Relaxed structures: InAl2P2As

In InAl2P2As, every As atom was replaced by N or Sb. Each began in the structure of InAl2P2As, and the atoms and the lattice relaxed within its symmetry.

InAl2P2As (Imm2), relaxed in LDA (ABINIT):
{"group": "Imm2", "cell": {"a": 3.964, "b": 11.93, "c": 5.612}, "sites": [["Al", "4d", 0, 0.3269, 0.0049], ["As", "2b", 0, 0.5, 0.7786], ["In", "2a", 0, 0, 0.9881], ["P", "4d", 0, 0.1758, 0.7367]]}

InAl2P2As (Imm2), relaxed in SCAN+rVV10 (VASP):
{"group": "Imm2", "cell": {"a": 3.989, "b": 12.017, "c": 5.654}, "sites": [["Al", "4d", 0, 0.3268, 0.0047], ["As", "2b", 0, 0.5, 0.7794], ["In", "2a", 0, 0, 0.9885], ["P", "4d", 0, 0.1762, 0.7363]]}

InAl2P2N (Imm2), relaxed in LDA (ABINIT):
{"group": "Imm2", "cell": {"a": 3.729, "b": 10.977, "c": 5.186}, "sites": [["Al", "4d", 0, 0.3555, 0.972], ["In", "2a", 0, 0, 0.0507], ["N", "2b", 0, 0.5, 0.7849], ["P", "4d", 0, 0.1725, 0.7353]]}

InAl2P2N (Imm2), relaxed in SCAN+rVV10 (VASP):
{"group": "Imm2", "cell": {"a": 3.764, "b": 11.031, "c": 5.234}, "sites": [["Al", "4d", 0, 0.3549, 0.972], ["In", "2a", 0, 0, 0.0516], ["N", "2b", 0, 0.5, 0.7871], ["P", "4d", 0, 0.1725, 0.7337]]}

InAl2P2Sb (Imm2), relaxed in LDA (ABINIT):
{"group": "Imm2", "cell": {"a": 4.053, "b": 12.282, "c": 5.743}, "sites": [["Al", "4d", 0, 0.318, 0.0165], ["In", "2a", 0, 0, 0.9624], ["P", "4d", 0, 0.1778, 0.7381], ["Sb", "2b", 0, 0.5, 0.7783]]}

InAl2P2Sb (Imm2), relaxed in SCAN+rVV10 (VASP):
{"group": "Imm2", "cell": {"a": 4.079, "b": 12.372, "c": 5.795}, "sites": [["Al", "4d", 0, 0.3175, 0.0159], ["In", "2a", 0, 0, 0.9647], ["P", "4d", 0, 0.1778, 0.7374], ["Sb", "2b", 0, 0.5, 0.7787]]}

InAl2P2Sb (Imm2), held on the lattice of InAl2P2As, relaxed in LDA (ABINIT):
{"group": "Imm2", "cell": {"a": 3.964, "b": 11.93, "c": 5.612}, "sites": [["Al", "4d", 0, 0.3175, 0.0183], ["In", "2a", 0, 0, 0.9606], ["P", "4d", 0, 0.1783, 0.7364], ["Sb", "2b", 0, 0.5, 0.7799]]}

InAl2P2Sb (Imm2), held on the lattice of InAl2P2As, relaxed in SCAN+rVV10 (VASP):
{"group": "Imm2", "cell": {"a": 3.989, "b": 12.017, "c": 5.654}, "sites": [["Al", "4d", 0, 0.3173, 0.0183], ["In", "2a", 0, 0, 0.9613], ["P", "4d", 0, 0.1785, 0.7363], ["Sb", "2b", 0, 0.5, 0.7795]]}
